Relaxed structures: Ru2Rh

Films of Ru2Rh with (001) faces were cut to different thicknesses. Each has the bulk's composition, and bare surfaces. Indices refer to the conventional cell of the ordered crystal (C2/m). On the hexagonal axes of the simpler crystal in which Ru and Rh aren't told apart, (001) is of the type {10-11}. The in-plane lattice was held at the bulk's, and all atoms relaxed.

Ru2Rh (C2/m), relaxed in r2SCAN (VASP):
{"group": "C2/m", "cell": {"a": 9.769, "b": 2.707, "c": 6.361, "beta": 103.76}, "sites": [["Rh", "4i", 0.193, 0.5, 0.1392], ["Ru", "4i", 0.0276, 0, 0.8006], ["Ru", "4i", 0.1375, 0.5, 0.5251]]}

Ru2Rh (C2/m), relaxed in PBEsol (Quantum ESPRESSO):
{"group": "C2/m", "cell": {"a": 9.722, "b": 2.692, "c": 6.328, "beta": 103.81}, "sites": [["Rh", "4i", 0.1931, 0.5, 0.1394], ["Ru", "4i", 0.0275, 0, 0.801], ["Ru", "4i", 0.1375, 0.5, 0.5254]]}

The (001) surface of Ru2Rh (C2/m), 6.1 Å film, relaxed in r2SCAN (VASP):
6
Lattice="5.0683 -0.0008 0 -0.7224 2.6086 0 0 0 17.4287" pbc="T T F"
Rh 1.286 1.761 6.537
Ru 3.844 2.469 6.913
Ru 2.71 0.75 8.565
Ru 0.174 1.453 8.864
Ru 3.386 2.342 10.516
Rh 1.597 0.442 10.891

The (001) surface of Ru2Rh (C2/m), 6.1 Å film, relaxed in PBEsol (Quantum ESPRESSO):
6
Lattice="5.0438 0 0 -0.7185 2.5946 0 0 0 17.4287" pbc="T T F"
Rh 1.276 1.75 6.556
Ru 3.819 2.454 6.915
Ru 2.701 0.748 8.557
Ru 0.169 1.444 8.872
Ru 3.377 2.332 10.513
Rh 1.595 0.442 10.872

The (001) surface of Ru2Rh (C2/m), 12.3 Å film, relaxed in r2SCAN (VASP):
12
Lattice="5.0683 -0.0008 0 -0.7224 2.6086 0 0 0 23.5685" pbc="T T F"
Rh 1.276 1.758 6.528
Ru 3.828 2.465 6.876
Ru 2.709 0.75 8.528
Ru 0.159 1.448 8.826
Ru 3.439 2.357 10.546
Rh 1.633 0.452 10.932
Rh -0.211 1.346 12.636
Ru 2.329 2.049 13.022
Ru 1.263 0.35 14.743
Ru 3.781 1.047 15.04
Ru 1.94 1.942 16.692
Rh 0.146 0.04 17.04

The (001) surface of Ru2Rh (C2/m), 12.3 Å film, relaxed in PBEsol (Quantum ESPRESSO):
12
Lattice="5.0438 0 0 -0.7185 2.5946 0 0 0 23.5685" pbc="T T F"
Rh 1.27 1.748 6.563
Ru 3.809 2.452 6.902
Ru 2.699 0.747 8.545
Ru 0.159 1.441 8.849
Ru 3.422 2.345 10.558
Rh 1.625 0.45 10.935
Rh -0.209 1.339 12.633
Ru 2.318 2.039 13.011
Ru 1.257 0.348 14.719
Ru 3.76 1.041 15.024
Ru 1.932 1.932 16.667
Rh 0.145 0.04 17.006

The (001) surface of Ru2Rh (C2/m), 18.4 Å film, relaxed in r2SCAN (VASP):
18
Lattice="5.0683 -0.0008 0 -0.7224 2.6086 0 0 0 29.7083" pbc="T T F"
Rh 1.263 1.754 6.505
Ru 3.816 2.461 6.854
Ru 2.7 0.748 8.511
Ru 0.153 1.447 8.805
Ru 3.431 2.355 10.527
Rh 1.619 0.448 10.909
Rh -0.215 1.345 12.624
Ru 2.33 2.05 12.998
Ru 1.259 0.349 14.699
Ru 3.769 1.044 15.009
Ru 1.976 1.951 16.711
Rh 0.175 0.048 17.085
Rh 3.409 0.944 18.799
Ru 0.875 1.647 19.181
Ru 4.153 2.554 20.903
Ru 2.329 0.645 21.198
Ru 0.49 1.54 22.854
Rh 3.043 2.247 23.203

The (001) surface of Ru2Rh (C2/m), 18.4 Å film, relaxed in PBEsol (Quantum ESPRESSO):
18
Lattice="5.0438 0 0 -0.7185 2.5946 0 0 0 29.7083" pbc="T T F"
Rh 1.261 1.746 6.559
Ru 3.801 2.449 6.899
Ru 2.692 0.745 8.546
Ru 0.155 1.44 8.847
Ru 3.417 2.343 10.558
Rh 1.615 0.447 10.931
Rh -0.211 1.338 12.638
Ru 2.322 2.04 13.006
Ru 1.253 0.347 14.698
Ru 3.751 1.039 15.01
Ru 1.964 1.941 16.702
Rh 0.171 0.047 17.071
Rh 3.389 0.939 18.777
Ru 0.868 1.637 19.151
Ru 4.131 2.541 20.861
Ru 2.312 0.64 21.162
Ru 0.485 1.531 22.809
Rh 3.025 2.234 23.15
